Crystal record: LiCa2PO (P4/mmm)

The starting structure is a calculated one from the Alexandria database (agm001658232).

VASP relaxed the cell in r2SCAN, with PBE PAW potentials (Li_sv, O, P, Ca_sv), a 520 eV cutoff, Gaussian smearing of 0.02 eV. That geometry also served for the hybrid HSE06 (VASP). A copy was also relaxed with PBEsol (Quantum ESPRESSO).

Computing times, on virtual CPUs of a shared Intel Xeon server
Method | k-points | One run
r2SCAN (VASP) | 5×5×6 | not given
PBEsol (Quantum ESPRESSO) | 5×5×6 | 56 s on 1 CPU
r2SCAN+D3(BJ) (GPAW) | 5×5×6 | not given
TASK (VASP) | 5×5×6 | not given
HSE06 (VASP) | 3×3×4 | not given
CAM-B3LYP (VASP) | 3×3×4 | not given
One run is the wall time to compute the 5-atom cell from scratch, at fixed geometry with those k-points, plus any analysis of its bands, orbitals and charges, which differs between methods.

The formation energy's elemental references include orthorhombic P.

data_LiCa2PO
_symmetry_space_group_name_H-M 'P4/mmm'
_symmetry_Int_Tables_number 123
_cell_length_a 4.647
_cell_length_b 4.647
_cell_length_c 3.997
_cell_angle_alpha 90
_cell_angle_beta 90
_cell_angle_gamma 90
loop_
_atom_site_label
_atom_site_fract_x
_atom_site_fract_y
_atom_site_fract_z
Li1 0 0 0
O1 0 0 0.5
P1 0.5 0.5 0
Ca1 0 0.5 0.5

Band gap (eV): r2SCAN gives 0.83, HSE06 gives 1.25, PBEsol gives 0.37
Formation energy (eV/atom): r2SCAN gives −1.961, PBEsol gives −1.813
Volume per atom (Å³): r2SCAN gives 17.27, PBEsol gives 16.79
Bulk modulus (GPa): PBEsol gives 72
Harmonic-mean electron mass (m_e): r2SCAN gives 0.257, PBEsol gives 0.177

In r2SCAN the gap is direct; the valence edge is mainly P p; the conduction edge is mainly Ca d. CAM-B3LYP typically makes a semiconductor's gap 2.5 eV too wide. The hybrid CAM-B3LYP in the program VASP disagrees on the band gap, giving 3.99 eV.

At 0 K, r2SCAN finds no imaginary vibration at the zone centre, though the machine-learned potential MACE-MPA-0 finds it unstable, with imaginary vibration in a supercell of 80 atoms (down to 108i cm⁻¹).